Relaxed structures: Cs2SeBrF6

In Cs2SeBrF6, every Se atom was replaced by S or Te. Each began in the structure of Cs2SeBrF6, and the atoms and the lattice relaxed within its symmetry.

Cs2SeBrF6 (Fm-3m), unstable to distortion according to a learned potential, relaxed in PBEsol (Quantum ESPRESSO):
{"group": "Fm-3m", "cell": {"a": 9.602}, "sites": [["Br", "4b", 0, 0, 0.5], ["Cs", "8c", 0.25, 0.25, 0.25], ["F", "24e", 0, 0, 0.1983], ["Se", "4a", 0, 0, 0]]}

Cs2SeBrF6 (Fm-3m), unstable to distortion according to a learned potential, relaxed in optB88-vdW (CP2K):
{"group": "Fm-3m", "cell": {"a": 9.604}, "sites": [["Br", "4b", 0, 0, 0.5], ["Cs", "8c", 0.25, 0.25, 0.25], ["F", "24e", 0, 0, 0.2029], ["Se", "4a", 0, 0, 0]]}

Cs2SBrF6 (Fm-3m), unstable to distortion according to a learned potential, relaxed in PBEsol (Quantum ESPRESSO):
{"group": "Fm-3m", "cell": {"a": 9.472}, "sites": [["Br", "4b", 0, 0, 0.5], ["Cs", "8c", 0.25, 0.25, 0.25], ["F", "24e", 0, 0, 0.188], ["S", "4a", 0, 0, 0]]}

Cs2SBrF6 (Fm-3m), unstable to distortion according to a learned potential, relaxed in optB88-vdW (CP2K):
{"group": "Fm-3m", "cell": {"a": 9.41}, "sites": [["Br", "4b", 0, 0, 0.5], ["Cs", "8c", 0.25, 0.25, 0.25], ["F", "24e", 0, 0, 0.1947], ["S", "4a", 0, 0, 0]]}

Cs2TeBrF6 (Fm-3m), unstable to distortion according to a learned potential, relaxed in PBEsol (Quantum ESPRESSO):
{"group": "Fm-3m", "cell": {"a": 9.935}, "sites": [["Br", "4b", 0, 0, 0.5], ["Cs", "8c", 0.25, 0.25, 0.25], ["F", "24e", 0, 0, 0.2077], ["Te", "4a", 0, 0, 0]]}

Cs2TeBrF6 (Fm-3m), unstable to distortion according to a learned potential, relaxed in optB88-vdW (CP2K):
{"group": "Fm-3m", "cell": {"a": 9.943}, "sites": [["Br", "4b", 0, 0, 0.5], ["Cs", "8c", 0.25, 0.25, 0.25], ["F", "24e", 0, 0, 0.2097], ["Te", "4a", 0, 0, 0]]}

Cs2TeBrF6 (Fm-3m), held on the lattice of Cs2SeBrF6, relaxed in r2SCAN (VASP):
{"group": "Fm-3m", "cell": {"a": 9.637}, "sites": [["Br", "4b", 0, 0, 0.5], ["Cs", "8c", 0.25, 0.25, 0.25], ["F", "24e", 0, 0, 0.2076], ["Te", "4a", 0, 0, 0]]}

Cs2TeBrF6 (Fm-3m), held on the lattice of Cs2SeBrF6, relaxed in PBEsol (Quantum ESPRESSO):
{"group": "Fm-3m", "cell": {"a": 9.602}, "sites": [["Br", "4b", 0, 0, 0.5], ["Cs", "8c", 0.25, 0.25, 0.25], ["F", "24e", 0, 0, 0.2144], ["Te", "4a", 0, 0, 0]]}

Cs2TeBrF6 (Fm-3m), held on the lattice of Cs2SeBrF6, relaxed in optB88-vdW (CP2K):
{"group": "Fm-3m", "cell": {"a": 9.604}, "sites": [["Br", "4b", 0, 0, 0.5], ["Cs", "8c", 0.25, 0.25, 0.25], ["F", "24e", 0, 0, 0.2167], ["Te", "4a", 0, 0, 0]]}
